Relaxed structures: Mo3Re

In Mo3Re, every Mo atom was replaced by V, Cr or W. Each began in the structure of Mo3Re, and the atoms and the lattice relaxed within its symmetry.

Mo3Re (P4/mmm), relaxed in rSCAN (VASP):
{"group": "P4/mmm", "cell": {"a": 4.436, "c": 3.132}, "sites": [["Mo", "1d", 0.5, 0.5, 0.5], ["Mo", "2f", 0, 0.5, 0], ["Re", "1b", 0, 0, 0.5]]}

V3Re (P4/mmm), relaxed in r2SCAN (VASP):
{"group": "P4/mmm", "cell": {"a": 4.24, "c": 3.006}, "sites": [["Re", "1b", 0, 0, 0.5], ["V", "1d", 0.5, 0.5, 0.5], ["V", "2f", 0, 0.5, 0]]}

V3Re (P4/mmm), relaxed in PBEsol (VASP):
{"group": "P4/mmm", "cell": {"a": 4.211, "c": 2.984}, "sites": [["Re", "1b", 0, 0, 0.5], ["V", "1d", 0.5, 0.5, 0.5], ["V", "2f", 0, 0.5, 0]]}

V3Re (P4/mmm), relaxed in rSCAN (VASP):
{"group": "P4/mmm", "cell": {"a": 4.232, "c": 3.006}, "sites": [["Re", "1b", 0, 0, 0.5], ["V", "1d", 0.5, 0.5, 0.5], ["V", "2f", 0, 0.5, 0]]}

Cr3Re (P4/mmm), relaxed in PBEsol (VASP):
{"group": "P4/mmm", "cell": {"a": 4.088, "c": 2.902}, "sites": [["Cr", "1d", 0.5, 0.5, 0.5], ["Cr", "2f", 0, 0.5, 0], ["Re", "1b", 0, 0, 0.5]]}

Cr3Re (P4/mmm), relaxed in rSCAN (VASP):
{"group": "P4/mmm", "cell": {"a": 4.097, "c": 2.908}, "sites": [["Cr", "1d", 0.5, 0.5, 0.5], ["Cr", "2f", 0, 0.5, 0], ["Re", "1b", 0, 0, 0.5]]}

W3Re (P4/mmm), relaxed in PBEsol (VASP):
{"group": "P4/mmm", "cell": {"a": 4.438, "c": 3.136}, "sites": [["Re", "1b", 0, 0, 0.5], ["W", "1d", 0.5, 0.5, 0.5], ["W", "2f", 0, 0.5, 0]]}

W3Re (P4/mmm), relaxed in rSCAN (VASP):
{"group": "P4/mmm", "cell": {"a": 4.439, "c": 3.136}, "sites": [["Re", "1b", 0, 0, 0.5], ["W", "1d", 0.5, 0.5, 0.5], ["W", "2f", 0, 0.5, 0]]}

V3Re (P4/mmm), held on the lattice of Mo3Re, relaxed in r2SCAN (VASP):
{"group": "P4/mmm", "cell": {"a": 4.441, "c": 3.136}, "sites": [["Re", "1b", 0, 0, 0.5], ["V", "1d", 0.5, 0.5, 0.5], ["V", "2f", 0, 0.5, 0]]}

V3Re (P4/mmm), held on the lattice of Mo3Re, relaxed in PBEsol (VASP):
{"group": "P4/mmm", "cell": {"a": 4.412, "c": 3.116}, "sites": [["Re", "1b", 0, 0, 0.5], ["V", "1d", 0.5, 0.5, 0.5], ["V", "2f", 0, 0.5, 0]]}

V3Re (P4/mmm), held on the lattice of Mo3Re, relaxed in rSCAN (VASP):
{"group": "P4/mmm", "cell": {"a": 4.436, "c": 3.132}, "sites": [["Re", "1b", 0, 0, 0.5], ["V", "1d", 0.5, 0.5, 0.5], ["V", "2f", 0, 0.5, 0]]}
